Crystal record: Zr12In2SnBi (Fm-3)

This crystal was modelled from Ti6InBi (Pm-3) by replacing Ti by Zr, then replacing 50% of the Bi by Sb in an ordered pattern, then replacing Sb by Sn.

Structure relaxed by r2SCAN in the program VASP. Relaxed separately: PBEsol (VASP) and the machine-learned potential PET-MAD-S 1.6.

Computing times, on virtual CPUs of a shared AMD EPYC server
Method | k-points | One run
r2SCAN (VASP) | 6×6×6 | 3.1 min on 16 CPUs
PBEsol (VASP) | 6×6×6 | 2.3 min on 8 CPUs
PET-MAD-S 1.6 | n/a | under 1 s on 1 CPU
One run is the wall time to compute the 16-atom cell from scratch, at fixed geometry with those k-points, plus any analysis of its bands, orbitals and charges, which differs between methods.

The density of states is a broadened average over interpolated bands, and can be 20% or more from the value at the Fermi level itself. A review of the runs doubts the density of states, as the average over energy may be far from the value at the Fermi level itself, and can even change the other way.

{"space_group": "Fm-3 (No. 202)", "abc_angstrom": [11.319, 11.319, 11.319], "angles": [90, 90, 90], "sites": [["Zr", "48h", 0, 0.1262, 0.2463], ["In", "8c", 0.25, 0.25, 0.25], ["Sn", "4a", 0, 0, 0], ["Bi", "4b", 0, 0, 0.5]]}

Property | r2SCAN | PBEsol | PET-MAD-S 1.6
Formation energy (eV/atom) | −0.311 | −0.312 | −0.340
Volume per atom (Å³) | 22.66 | 21.85 | 22.72
Bulk modulus (GPa) | n/a | n/a | 94
Density of states within 0.4 eV of E_F (states/eV per atom) | 1.16 | 1.22 | n/a

It has no band gap in r2SCAN, and the states at the Fermi level are mainly Zr d.

At 0 K, PET-MAD-S 1.6 finds no imaginary vibration at the zone centre.